Computed properties of ZrNbTa2Ge2 (P4mm)

ZrNbTa2Ge2 was modelled from ZrNbV2Ge2 (P4mm) by replacing V by Ta.

The geometry is from r2SCAN (VASP, 500 eV cutoff) under symmetry constraints. Single-point runs followed with the hybrid HSE06 (VASP). Values from PBEsol (VASP) and the machine-learned potential PET-OMat-S follow a separate relaxation.

Computing times, on virtual CPUs of a shared Intel Xeon server
Method | k-points | One run
r2SCAN (VASP) | 10×10×5 | not given
r2SCAN (GPAW) | 10×10×5 | 81 s on 8 CPUs
PBEsol (VASP) | 10×10×5 | not given
v2-sregTM (VASP) | 10×10×5 | not given
rSCAN (GPAW) | 10×10×5 | 3.1 min on 4 CPUs
HSE06 (VASP) | 10×10×6 | not given
PET-OMat-S | n/a | under 1 s on 1 CPU
PBEsol+DMFT (w2dynamics) | 10×10×6 | not given
One run is the wall time to compute the 6-atom cell from scratch, at fixed geometry with those k-points, plus any analysis of its bands, orbitals and charges, which differs between methods. HSE06 (VASP) takes its exact exchange from every second k-point along each axis. DMFT's k-points and times are for primitive cells, which can have fewer atoms, and one run covers its bands and all the iterations of its loop.

HSE06 tends to make a metal's bands too wide and its moments too large, so a GGA is often nearer to measurement. The density of states is a broadened average over interpolated bands, and can be 20% or more from the value at the Fermi level itself.

The crystal is tetragonal (P4mm). Its primitive cell in fractional coordinates:
a, b, c = 3.811, 3.811, 7.408 Å; α, β, γ = 90°, 90°, 90°
Ta 0.5 0 0.6324
Ta 0 0.5 0.6324
Ge 0 0 0.3652
Ge 0.5 0.5 0.9029
Zr 0 0 0.9978
Nb 0.5 0.5 0.2754

Property | r2SCAN | HSE06 | PBEsol | PET-OMat-S
Formation energy (eV/atom) | −0.531 | n/a | −0.517 | −0.469
Volume per atom (Å³) | 17.93 | n/a | 17.55 | 18.13
Bulk modulus (GPa) | n/a | n/a | n/a | 161
Density of states at E_F (states/eV per atom) | 0.40 | 0.31 | 0.44 | n/a

It has no band gap in r2SCAN, and the states at the Fermi level are mainly Ta d and Nb d. It has none in HSE06 either. Dynamical mean-field theory (PBEsol+DMFT in w2dynamics; U = 3 eV and J = 0.48 eV on Nb d) describes the paramagnet at 600 K. Such results depend on U and J. The paramagnet is a Fermi liquid. It has a mass enhancement of 1.0 and no large unscreened d moment.

At 0 K, PET-OMat-S finds a vibration that is very soft or unstable.